Relaxed structures: Ba2AgAuAs2

Films of Ba2AgAuAs2 with (11-20) faces were cut to different thicknesses. Each has the bulk's composition, and bare surfaces. The in-plane lattice was held at the bulk's, and all atoms relaxed.

Ba2AgAuAs2 (P-6m2), relaxed in r2SCAN:
{"group": "P-6m2", "cell": {"a": 4.599, "c": 9.071}, "sites": [["Ag", "1a", 0, 0, 0], ["As", "1b", 0, 0, 0.5], ["As", "1c", "1/3", "2/3", 0], ["Au", "1d", "1/3", "2/3", 0.5], ["Ba", "2i", "2/3", "1/3", 0.2506]]}

Ba2AgAuAs2 (P-6m2), relaxed in PBEsol:
{"group": "P-6m2", "cell": {"a": 4.541, "c": 8.936}, "sites": [["Ag", "1a", 0, 0, 0], ["As", "1b", 0, 0, 0.5], ["As", "1c", "1/3", "2/3", 0], ["Au", "1d", "1/3", "2/3", 0.5], ["Ba", "2i", "2/3", "1/3", 0.2505]]}

The (11-20) surface of Ba2AgAuAs2 (P-6m2), 4.5 Å film, relaxed in r2SCAN:
12
Lattice="9.0715 0 0 0 7.9648 0 0 0 15.2704" pbc="T T F"
As 4.536 1.329 6.392
Ag 0 1.062 6.524
Ba 2.255 4.082 6.542
Ba 6.816 4.082 6.542
As 0 6.505 6.68
Au 4.536 6.836 6.881
Au 4.536 2.853 8.389
As 0 2.522 8.59
Ba 2.255 0.099 8.729
Ba 6.816 0.099 8.729
Ag 0 5.045 8.746
As 4.536 5.311 8.878

The (11-20) surface of Ba2AgAuAs2 (P-6m2), 4.5 Å film, relaxed in PBEsol:
12
Lattice="8.936 0 0 0 7.865 0 0 0 15.2704" pbc="T T F"
As 4.468 1.3 6.387
Ag 0 1.077 6.551
Ba 2.226 4.025 6.554
Ba 6.71 4.025 6.554
As 0 6.443 6.662
Au 4.468 6.725 6.875
Au 4.468 2.792 8.395
As 0 2.51 8.608
Ba 2.226 0.093 8.717
Ba 6.71 0.093 8.717
Ag 0 5.009 8.719
As 4.468 5.233 8.883

The (11-20) surface of Ba2AgAuAs2 (P-6m2), 6.8 Å film, relaxed in r2SCAN:
18
Lattice="9.0715 0 0 0 7.9648 0 0 0 17.5409" pbc="T T F"
As 4.536 1.508 6.369
As 0 6.406 6.377
Ba 2.294 4.034 6.519
Ba 6.778 4.034 6.519
Ag 0 0.97 6.72
Au 4.536 7.008 6.894
Ba 2.218 0.01 8.77
Ba 6.853 0.01 8.77
Au 4.536 2.467 8.77
As 0 2.74 8.77
As 4.536 5.163 8.77
Ag 0 5.406 8.77
Au 4.536 7.008 10.647
Ag 0 0.97 10.821
Ba 2.294 4.034 11.022
Ba 6.778 4.034 11.022
As 4.536 1.508 11.172
As 0 6.406 11.164

The (11-20) surface of Ba2AgAuAs2 (P-6m2), 6.8 Å film, relaxed in PBEsol:
18
Lattice="8.936 0 0 0 7.865 0 0 0 17.5409" pbc="T T F"
As 4.468 1.477 6.393
As 0 6.346 6.401
Ba 2.257 3.98 6.536
Ba 6.679 3.98 6.536
Ag 0 0.991 6.753
Au 4.468 6.88 6.885
Ba 2.199 0.006 8.77
Ba 6.737 0.006 8.77
Au 4.468 2.45 8.77
As 0 2.73 8.77
As 4.468 5.075 8.77
Ag 0 5.345 8.77
Au 4.468 6.88 10.656
Ag 0 0.991 10.788
Ba 2.257 3.98 11.005
Ba 6.679 3.98 11.005
As 4.468 1.477 11.148
As 0 6.346 11.14

The (11-20) surface of Ba2AgAuAs2 (P-6m2), 9.1 Å film, relaxed in r2SCAN:
24
Lattice="9.0715 0 0 0 7.9648 0 0 0 19.8113" pbc="T T F"
As 4.536 1.503 6.403
Ba 2.29 4.04 6.499
Ba 6.782 4.04 6.499
As 0 6.411 6.477
Ag 0 0.96 6.684
Au 4.536 7.01 6.844
As 0 2.697 8.619
As 4.536 5.239 8.713
Ba 2.254 0.001 8.805
Ba 6.818 0.001 8.805
Au 4.536 2.545 8.761
Ag 0 5.377 8.847
Ag 0 1.394 10.964
Ba 2.254 3.983 11.007
Ba 6.818 3.983 11.007
As 4.536 1.257 11.098
Au 4.536 6.528 11.051
As 0 6.679 11.193
Au 4.536 3.028 12.967
Ag 0 4.943 13.127
Ba 2.29 0.058 13.312
Ba 6.782 0.058 13.312
As 0 2.428 13.334
As 4.536 5.486 13.408

The (11-20) surface of Ba2AgAuAs2 (P-6m2), 9.1 Å film, relaxed in PBEsol:
24
Lattice="8.936 0 0 0 7.865 0 0 0 19.8113" pbc="T T F"
As 4.468 1.474 6.44
Ba 2.257 3.987 6.539
Ba 6.679 3.987 6.539
As 0 6.341 6.514
Ag 0 0.971 6.725
Au 4.468 6.892 6.861
As 0 2.675 8.648
As 4.468 5.163 8.742
Ba 2.222 -0.001 8.814
Ba 6.714 -0.001 8.814
Au 4.468 2.529 8.774
Ag 0 5.307 8.859
Ag 0 1.375 10.953
Ba 2.222 3.932 10.997
Ba 6.714 3.932 10.997
Au 4.468 6.461 11.037
As 4.468 1.23 11.07
As 0 6.607 11.163
Au 4.468 2.959 12.95
Ag 0 4.904 13.086
Ba 2.257 0.055 13.272
Ba 6.679 0.055 13.272
As 0 2.409 13.297
As 4.468 5.406 13.372
